Ta4IrRhCo2 (Amm2)

This crystal was built from Zr2IrCo (Cmcm) by replacing 50% of the Ir by Rh in an ordered pattern, then replacing Zr by Ta.

How was it computed?
The geometry is from PBEsol (420 eV cutoff) under symmetry constraints. Single-point runs followed with the hybrid HSE06. Values from the machine-learned potential MACE-MPA-0 and r2SCAN follow a separate relaxation.

Computing times, on virtual CPUs of a shared AMD EPYC server
Method | k-points | One run
PBEsol | 12×10×12 | 3.4 min on 1 CPU
r2SCAN | 12×10×12 | 1.9 min on 2 CPUs
HSE06 | 10×8×10 | 72 s on 16 CPUs
HISS | 10×8×10 | 81 s on 16 CPUs
MACE-MPA-0 | n/a | under 1 s on 1 CPU
One run is the wall time to compute the 8-atom cell from scratch, at fixed geometry with those k-points, plus any analysis of its bands, orbitals and charges, which differs between methods.

A machine-learned potential finds that this structure, once disturbed, distorts and gains at least 43 meV per atom. The properties listed below are for a state with no moment on Co. HSE06 tends to make a metal's bands too wide and its moments too large, so a GGA is often nearer to measurement. The density of states is a broadened average over interpolated bands, and can be 20% or more from the value at the Fermi level itself.

Where are the atoms?
The crystal is orthorhombic (Amm2). Its primitive cell in POSCAR format:
Ta4IrRhCo2
1.0
2.8248 0 0
0 0 4.4095
1.4124 -9.5639 0
Co Ta Rh Ir
2 4 1 1
Direct
0.4254 0.75 0.1493
0.5755 0.25 0.849
0.0489 0.75 0.9023
0.9517 0.25 0.0966
0.8036 0.75 0.3927
0.1952 0.25 0.6095
0.6674 0.75 0.6652
0.3323 0.25 0.3354

What is known of its stability?
At 0 K, MACE-MPA-0 finds it unstable, with imaginary vibration at the zone centre (down to 51i cm⁻¹).

What does the calculation predict?
Method | Formation energy (eV/atom) | Volume per atom (Å³) | Density of states at E_F (states/eV per atom)
PBEsol | −0.300 | 14.89 | 0.93
HSE06 | n/a | n/a | 0.59
MACE-MPA-0 | −0.295 | 15.41 | n/a
r2SCAN | −0.258 | 15.11 | 0.85

It has no band gap in PBEsol, and the states at the Fermi level are mainly Ta d and Co d. It has none in HSE06 or HISS either.